Relaxed structures: LaNi2Ge2

In LaNi2Ge2, every La atom was replaced by Sr or Y. Each began in the structure of LaNi2Ge2, and the atoms and the lattice relaxed within its symmetry.

LaNi2Ge2 (I4/mmm), relaxed in PBEsol (VASP):
{"group": "I4/mmm", "cell": {"a": 4.158, "c": 9.764}, "sites": [["Ge", "4e", 0, 0, 0.3652], ["La", "2a", 0, 0, 0], ["Ni", "4d", 0, 0.5, 0.25]]}

LaNi2Ge2 (I4/mmm), relaxed in WC (GPAW):
{"group": "I4/mmm", "cell": {"a": 4.163, "c": 9.813}, "sites": [["Ge", "4e", 0, 0, 0.365], ["La", "2a", 0, 0, 0], ["Ni", "4d", 0, 0.5, 0.25]]}

LaNi2Ge2 (I4/mmm), relaxed in vdW-DF-cx (SIESTA):
{"group": "I4/mmm", "cell": {"a": 4.162, "c": 9.856}, "sites": [["Ge", "4e", 0, 0, 0.3664], ["La", "2a", 0, 0, 0], ["Ni", "4d", 0, 0.5, 0.25]]}

SrNi2Ge2 (I4/mmm), relaxed in WC (GPAW):
{"group": "I4/mmm", "cell": {"a": 4.138, "c": 10.187}, "sites": [["Ge", "4e", 0, 0, 0.3603], ["Ni", "4d", 0, 0.5, 0.25], ["Sr", "2a", 0, 0, 0]]}

SrNi2Ge2 (I4/mmm), relaxed in vdW-DF-cx (SIESTA):
{"group": "I4/mmm", "cell": {"a": 4.13, "c": 10.229}, "sites": [["Ge", "4e", 0, 0, 0.3626], ["Ni", "4d", 0, 0.5, 0.25], ["Sr", "2a", 0, 0, 0]]}

YNi2Ge2 (I4/mmm), relaxed in PBEsol (VASP):
{"group": "I4/mmm", "cell": {"a": 4.012, "c": 9.703}, "sites": [["Ge", "4e", 0, 0, 0.3715], ["Ni", "4d", 0, 0.5, 0.25], ["Y", "2a", 0, 0, 0]]}

YNi2Ge2 (I4/mmm), relaxed in WC (GPAW):
{"group": "I4/mmm", "cell": {"a": 4.019, "c": 9.722}, "sites": [["Ge", "4e", 0, 0, 0.3712], ["Ni", "4d", 0, 0.5, 0.25], ["Y", "2a", 0, 0, 0]]}

SrNi2Ge2 (I4/mmm), held on the lattice of LaNi2Ge2, relaxed in PBEsol (VASP):
{"group": "I4/mmm", "cell": {"a": 4.158, "c": 9.765}, "sites": [["Ge", "4e", 0, 0, 0.3619], ["Ni", "4d", 0, 0.5, 0.25], ["Sr", "2a", 0, 0, 0]]}

SrNi2Ge2 (I4/mmm), held on the lattice of LaNi2Ge2, relaxed in WC (GPAW):
{"group": "I4/mmm", "cell": {"a": 4.163, "c": 9.812}, "sites": [["Ge", "4e", 0, 0, 0.3616], ["Ni", "4d", 0, 0.5, 0.25], ["Sr", "2a", 0, 0, 0]]}

SrNi2Ge2 (I4/mmm), held on the lattice of LaNi2Ge2, relaxed in vdW-DF-cx (SIESTA):
{"group": "I4/mmm", "cell": {"a": 4.162, "c": 9.855}, "sites": [["Ge", "4e", 0, 0, 0.3632], ["Ni", "4d", 0, 0.5, 0.25], ["Sr", "2a", 0, 0, 0]]}
